Relaxed structures: Ta3Mo3C4

In Ta3Mo3C4, every Mo atom was replaced by Cr, Nb or W. Each began in the structure of Ta3Mo3C4, and the atoms and the lattice relaxed within its symmetry.

Ta3Nb3C4 (P3m1), relaxed in PBE (GPAW):
{"group": "P3m1", "cell": {"a": 3.143, "c": 30.258}, "sites": [["C", "1a", 0, 0, 0.419], ["C", "1a", 0, 0, 0.5805], ["C", "1b", "1/3", "2/3", 0.0831], ["C", "1b", "1/3", "2/3", 0.2451], ["C", "1b", "1/3", "2/3", 0.6678], ["C", "1c", "2/3", "1/3", 0.3325], ["C", "1c", "2/3", "1/3", 0.755], ["C", "1c", "2/3", "1/3", 0.9169], ["Nb", "1a", 0, 0, 0.2882], ["Nb", "1a", 0, 0, 0.7116], ["Nb", "1a", 0, 0, 0.8771], ["Nb", "1b", "1/3", "2/3", 0.958], ["Nb", "1c", "2/3", "1/3", 0.2061], ["Nb", "1c", "2/3", "1/3", 0.6237], ["Ta", "1a", 0, 0, 0.1231], ["Ta", "1b", "1/3", "2/3", 0.3763], ["Ta", "1b", "1/3", "2/3", 0.5411], ["Ta", "1b", "1/3", "2/3", 0.7945], ["Ta", "1c", "2/3", "1/3", 0.0416], ["Ta", "1c", "2/3", "1/3", 0.4591]]}
